Computed properties of SnZn3SSe3 (Pmm2)

This crystal was modelled from PbCd3SSe3 (Pmm2; itself made from CdSe by substitution) by replacing Cd by Zn, then replacing Pb by Sn.

Method
We optimised the atoms and lattice with plane-wave r2SCAN in our DFT code, keeping the symmetry. We then ran the hybrid HSE06 (VASP) on the result. For comparison we relaxed it with PBEsol (our DFT code).

Computing times, on virtual CPUs of a shared Intel Xeon server
Method | k-points | One run
r2SCAN (our DFT code) | 6×3×5 | 2 min on 2 CPUs
PBEsol (our DFT code) | 6×3×5 | 1.9 min on 2 CPUs
GLLB-SC (GPAW) | 6×3×5 | not given
SCAN0 (VASP) | 4×2×3 | not given
HSE06 (VASP) | 4×2×3 | not given
One run is the wall time to compute the 8-atom cell from scratch, at fixed geometry with those k-points, plus any analysis of its bands, orbitals and charges, which differs between methods.

A machine-learned potential finds that this structure, once disturbed, distorts and gains at least 42 meV per atom. The formation energy's elemental references include the S8 molecule.

Properties
Property | Method and value
Band gap (eV) | r2SCAN gives 0.61, HSE06 gives 1.00, PBEsol gives 0.32
Formation energy (eV/atom) | r2SCAN gives −0.626, PBEsol gives −0.496
Volume per atom (Å³) | r2SCAN gives 24.95, PBEsol gives 24.37
Harmonic-mean electron mass (m_e) | r2SCAN gives 0.281
Harmonic-mean hole mass (m_e) | r2SCAN gives 0.79
Long-wavelength refractive index | r2SCAN gives 2.74

In r2SCAN the gap is indirect; the valence edge is mainly Se p and Sn s. SCAN0 typically makes a semiconductor's gap 0.7 eV too wide. The hybrid SCAN0 in the program VASP disagrees on the band gap, giving 1.77 eV.

Stability
At 0 K, r2SCAN finds it unstable, with imaginary vibration at the zone centre (down to 61i cm⁻¹).

Structure
The crystal is orthorhombic (Pmm2). Its primitive cell in extended XYZ format, in Å:
8
Lattice="3.9928 0 0 0 9.1123 0 0 0 5.485" pbc="T T T"
S 0 0 4.005
Se 0 4.556 4.608
Se 1.996 7.181 1.287
Se 1.996 1.931 1.287
Zn 0 7.207 5.426
Zn 0 1.905 5.426
Zn 1.996 0 2.731
Sn 1.996 4.556 2.654